Relaxed structures: ZnSnTe2

In ZnSnTe2, every Te atom was replaced by O or Se. Each began in the structure of ZnSnTe2, and the atoms and the lattice relaxed within its symmetry.

ZnSnTe2 (P-6m2), unstable to distortion according to a learned potential, relaxed in rev-vdW-DF2 (VASP):
{"group": "P-6m2", "cell": {"a": 4.304, "c": 18.506}, "sites": [["Sn", "2i", "2/3", "1/3", 0.3946], ["Te", "2g", 0, 0, 0.3061], ["Te", "2h", "1/3", "2/3", 0.1113], ["Zn", "2g", 0, 0, 0.1489]]}
